Relaxed structures: In3Ga5Sb8

One point defect at a time was put into In3Ga5Sb8: Ga-on-In antisite (site 3 of 3); Sb vacancy (site 1 of 6). The perfect cell has 32 atoms. Its lattice was held, and the atoms relaxed.

In3Ga5Sb8 (Pmm2), relaxed in SG4 (VASP):
{"group": "Pmm2", "cell": {"a": 4.423, "b": 8.863, "c": 12.513}, "sites": [["Ga", "1d", 0.5, 0.5, 0.7494], ["Ga", "2g", 0, 0.2531, 0.5041], ["Ga", "2g", 0, 0.2546, 0.9953], ["In", "1c", 0.5, 0, 0.2501], ["In", "1c", 0.5, 0, 0.7495], ["In", "1d", 0.5, 0.5, 0.2492], ["Sb", "1a", 0, 0, 0.3886], ["Sb", "1a", 0, 0, 0.8848], ["Sb", "1b", 0, 0.5, 0.385], ["Sb", "1b", 0, 0.5, 0.8705], ["Sb", "2h", 0.5, 0.251, 0.1139], ["Sb", "2h", 0.5, 0.2599, 0.6231]]}

A neutral Ga-on-In antisite (site 3 of 3) in In3Ga5Sb8 (Pmm2), 32-atom cell, relaxed in r2SCAN (VASP):
32
Lattice="8.8964 0 0 0 8.9016 0 -4.4482 0 12.597" pbc="T T T"
Sb 2.224 2.237 1.431
Sb 2.224 6.665 1.431
Sb 6.672 2.324 1.53
Sb 6.672 6.577 1.53
In 2.224 0 3.148
In 2.224 4.451 3.143
Ga 6.672 4.451 3.143
In 6.672 0 3.156
Sb -0.091 4.451 4.755
Sb 4.539 4.451 4.755
Sb 0 0 4.889
Sb 4.448 0 4.889
Ga -0.024 2.273 6.323
Ga 4.472 2.273 6.323
Ga -0.024 6.629 6.323
Ga 4.472 6.629 6.323
Sb 2.224 2.335 7.805
Sb 2.224 6.567 7.805
Sb -2.224 2.3 7.866
Sb -2.224 6.602 7.866
In 2.224 0 9.394
Ga -2.224 4.451 9.442
Ga 2.224 4.451 9.432
In -2.224 0 9.506
Sb 0.005 4.451 10.971
Sb 4.443 4.451 10.971
Sb 0.042 0 11.162
Sb 4.406 0 11.162
Ga 0.026 2.275 12.569
Ga 4.423 2.275 12.569
Ga 0.026 6.626 12.569
Ga 4.423 6.626 12.569

A neutral Ga-on-In antisite (site 3 of 3) in In3Ga5Sb8 (Pmm2), 32-atom cell, relaxed in PBEsol (VASP):
32
Lattice="8.8583 0 0 0 8.8798 0 -4.4292 0 12.5446" pbc="T T T"
Sb 2.215 2.229 1.427
Sb 2.215 6.651 1.427
Sb 6.644 2.317 1.527
Sb 6.644 6.563 1.527
In 2.215 0 3.133
In 6.644 0 3.139
In 2.215 4.44 3.127
Ga 6.644 4.44 3.127
Sb -0.09 4.44 4.739
Sb 4.519 4.44 4.739
Sb 0 0 4.871
Sb 4.429 0 4.871
Ga -0.025 2.267 6.293
Ga 4.454 2.267 6.293
Ga -0.025 6.613 6.293
Ga 4.454 6.613 6.293
Sb -2.215 2.294 7.836
Sb 2.215 2.329 7.773
Sb -2.215 6.586 7.836
Sb 2.215 6.551 7.773
In 2.215 0 9.349
Ga -2.215 4.44 9.403
Ga 2.215 4.44 9.39
In -2.215 0 9.463
Sb 0.005 4.44 10.927
Sb 4.424 4.44 10.927
Sb 0.043 0 11.121
Sb 4.386 0 11.121
Ga 0.027 2.272 12.515
Ga 4.402 2.272 12.515
Ga 0.027 6.608 12.515
Ga 4.402 6.608 12.515

A neutral Ga-on-In antisite (site 3 of 3) in In3Ga5Sb8 (Pmm2), 32-atom cell, relaxed in SG4 (VASP):
32
Lattice="8.8453 0 0 0 8.8625 0 -4.4226 0 12.5134" pbc="T T T"
Sb 2.211 2.225 1.419
Sb 2.211 6.637 1.419
Sb 6.634 2.314 1.522
Sb 6.634 6.548 1.522
In 2.211 0 3.124
In 6.634 0 3.131
In 2.211 4.431 3.121
Ga 6.634 4.431 3.119
Sb -0.093 4.431 4.728
Sb 4.515 4.431 4.728
Sb 0 0 4.863
Sb 4.422 0 4.863
Ga -0.025 2.263 6.279
Ga 4.448 2.263 6.279
Ga -0.025 6.599 6.279
Ga 4.448 6.599 6.279
Sb -2.211 2.289 7.817
Sb 2.211 2.328 7.75
Sb 2.211 6.535 7.75
Sb -2.211 6.574 7.817
In 2.211 0 9.32
In -2.211 0 9.445
Ga -2.211 4.431 9.379
Ga 2.211 4.431 9.368
Sb 0.005 4.431 10.897
Sb 4.418 4.431 10.897
Sb 0.047 0 11.098
Sb 4.375 0 11.098
Ga 0.028 2.27 12.483
Ga 4.395 2.27 12.483
Ga 0.028 6.592 12.483
Ga 4.395 6.592 12.483

A neutral Sb vacancy (site 1 of 6) in In3Ga5Sb8 (Pmm2), 32-atom cell, relaxed in r2SCAN (VASP):
31
Lattice="8.8964 0 0 0 8.9016 0 -4.4482 0 12.597" pbc="T T T"
Ga 4.54 2.243 0.007
Ga 4.54 6.669 0.007
Sb 6.848 2.266 1.339
Sb 6.848 6.647 1.339
Sb 2.281 2.224 1.457
Sb 2.281 6.688 1.457
In 6.71 0.005 3.071
In 2.25 4.456 3.147
In 6.676 4.456 3.089
In 2.205 0.005 3.228
Sb -0.011 4.456 4.835
Sb 4.472 4.456 4.843
Sb 4.49 0.005 4.91
Sb -0.065 0.005 4.951
Ga -0.115 2.301 6.401
Ga 4.499 2.273 6.376
Ga -0.115 6.611 6.401
Ga 4.499 6.639 6.376
Sb 2.198 2.264 7.824
Sb 2.198 6.649 7.824
Sb -2.292 2.45 8.018
Sb -2.292 6.462 8.018
Ga 1.667 4.456 9.161
In -2.226 0.005 9.366
In 2.229 0.005 9.529
Ga -2.73 4.456 9.975
Sb 4.515 0.005 11.14
Sb -0.159 4.456 11.068
Sb -0.032 0.005 11.155
Ga -4.241 2.419 12.313
Ga -4.241 6.493 12.313

A neutral Sb vacancy (site 1 of 6) in In3Ga5Sb8 (Pmm2), 32-atom cell, relaxed in PBEsol (VASP):
31
Lattice="8.8583 0 0 0 8.8798 0 -4.4292 0 12.5446" pbc="T T T"
Ga 4.534 2.233 0.016
Ga 4.534 6.657 0.016
Sb 6.864 2.265 1.308
Sb 6.864 6.625 1.308
Sb 2.259 2.212 1.44
Sb 2.259 6.678 1.44
In 6.708 0.005 3.029
In 2.249 4.445 3.123
In 6.658 4.445 3.062
In 2.178 0.005 3.22
Sb -0.004 4.445 4.818
Sb 4.463 4.445 4.817
Sb 4.489 0.005 4.877
Sb -0.077 0.005 4.958
Ga 4.49 2.266 6.347
Ga 4.49 6.624 6.347
Ga -0.136 2.306 6.39
Ga -0.136 6.584 6.39
Sb 2.183 2.255 7.787
Sb 2.183 6.636 7.787
Sb -2.295 2.476 8.028
Sb -2.295 6.415 8.028
Ga 1.61 4.445 9.106
In -2.234 0.005 9.316
In 2.233 0.005 9.485
Ga -2.782 4.445 10.048
Sb -0.178 4.445 11.046
Sb -0.035 0.005 11.112
Sb 4.502 0.005 11.133
Ga -4.198 2.496 12.18
Ga -4.198 6.395 12.18

A neutral Sb vacancy (site 1 of 6) in In3Ga5Sb8 (Pmm2), 32-atom cell, relaxed in SG4 (VASP):
31
Lattice="8.8453 0 0 0 8.8625 0 -4.4226 0 12.5134" pbc="T T T"
Ga 4.538 2.228 0.017
Ga 4.538 6.645 0.017
Sb 6.883 2.266 1.277
Sb 6.883 6.607 1.277
Sb 2.258 2.203 1.43
Sb 2.258 6.67 1.43
In 6.712 0.005 3
In 6.651 4.437 3.044
In 2.242 4.437 3.111
In 2.162 0.005 3.227
Sb -0.007 4.437 4.812
Sb 4.458 4.437 4.8
Sb 4.493 0.005 4.857
Sb -0.093 0.005 4.965
Ga 4.491 2.264 6.331
Ga 4.491 6.61 6.331
Ga -0.146 2.308 6.39
Ga -0.146 6.566 6.39
Sb 2.181 2.245 7.764
Sb 2.181 6.628 7.764
Sb -2.301 2.49 8.033
Sb -2.301 6.383 8.033
Ga 1.566 4.437 9.058
In -2.245 0.005 9.29
In 2.234 0.005 9.476
Ga -2.812 4.437 10.08
Sb -0.2 4.437 11.023
Sb -0.046 0.005 11.084
Sb 4.499 0.005 11.128
Ga -4.164 2.526 12.117
Ga -4.164 6.347 12.117
